Relaxed structures: Y3C

Hydrostatic pressure was applied to Y3C. The atoms and the lattice relaxed at each pressure.

Y3C (R-3m), relaxed in r2SCAN (VASP):
{"group": "R-3m", "cell": {"a": 3.6, "c": 27.554}, "sites": [["C", "3b", 0, 0, 0.5], ["Y", "3a", 0, 0, 0], ["Y", "6c", 0, 0, 0.2157]]}

Y3C (R-3m), relaxed in OFR2 (VASP):
{"group": "R-3m", "cell": {"a": 3.572, "c": 27.215}, "sites": [["C", "3b", 0, 0, 0.5], ["Y", "3a", 0, 0, 0], ["Y", "6c", 0, 0, 0.2161]]}

Y3C (R-3m), at 0.5 GPa, relaxed in r2SCAN (VASP):
{"group": "R-3m", "cell": {"a": 3.591, "c": 27.454}, "sites": [["C", "3b", 0, 0, 0.5], ["Y", "3a", 0, 0, 0], ["Y", "6c", 0, 0, 0.2159]]}

Y3C (R-3m), at 0.5 GPa, relaxed in PBEsol (VASP):
{"group": "R-3m", "cell": {"a": 3.532, "c": 27.006}, "sites": [["C", "3b", 0, 0, 0.5], ["Y", "3a", 0, 0, 0], ["Y", "6c", 0, 0, 0.2164]]}

Y3C (R-3m), at 0.5 GPa, relaxed in OFR2 (VASP):
{"group": "R-3m", "cell": {"a": 3.563, "c": 27.118}, "sites": [["C", "3b", 0, 0, 0.5], ["Y", "3a", 0, 0, 0], ["Y", "6c", 0, 0, 0.2163]]}

Y3C (R-3m), at 1 GPa, relaxed in r2SCAN (VASP):
{"group": "R-3m", "cell": {"a": 3.581, "c": 27.36}, "sites": [["C", "3b", 0, 0, 0.5], ["Y", "3a", 0, 0, 0], ["Y", "6c", 0, 0, 0.216]]}

Y3C (R-3m), at 1 GPa, relaxed in PBEsol (VASP):
{"group": "R-3m", "cell": {"a": 3.523, "c": 26.907}, "sites": [["C", "3b", 0, 0, 0.5], ["Y", "3a", 0, 0, 0], ["Y", "6c", 0, 0, 0.2166]]}

Y3C (R-3m), at 1 GPa, relaxed in OFR2 (VASP):
{"group": "R-3m", "cell": {"a": 3.554, "c": 27.026}, "sites": [["C", "3b", 0, 0, 0.5], ["Y", "3a", 0, 0, 0], ["Y", "6c", 0, 0, 0.2165]]}

Y3C (R-3m), at 1.5 GPa, relaxed in r2SCAN (VASP):
{"group": "R-3m", "cell": {"a": 3.572, "c": 27.271}, "sites": [["C", "3b", 0, 0, 0.5], ["Y", "3a", 0, 0, 0], ["Y", "6c", 0, 0, 0.2162]]}

Y3C (R-3m), at 1.5 GPa, relaxed in PBEsol (VASP):
{"group": "R-3m", "cell": {"a": 3.514, "c": 26.813}, "sites": [["C", "3b", 0, 0, 0.5], ["Y", "3a", 0, 0, 0], ["Y", "6c", 0, 0, 0.2168]]}

Y3C (R-3m), at 1.5 GPa, relaxed in OFR2 (VASP):
{"group": "R-3m", "cell": {"a": 3.545, "c": 26.94}, "sites": [["C", "3b", 0, 0, 0.5], ["Y", "3a", 0, 0, 0], ["Y", "6c", 0, 0, 0.2166]]}
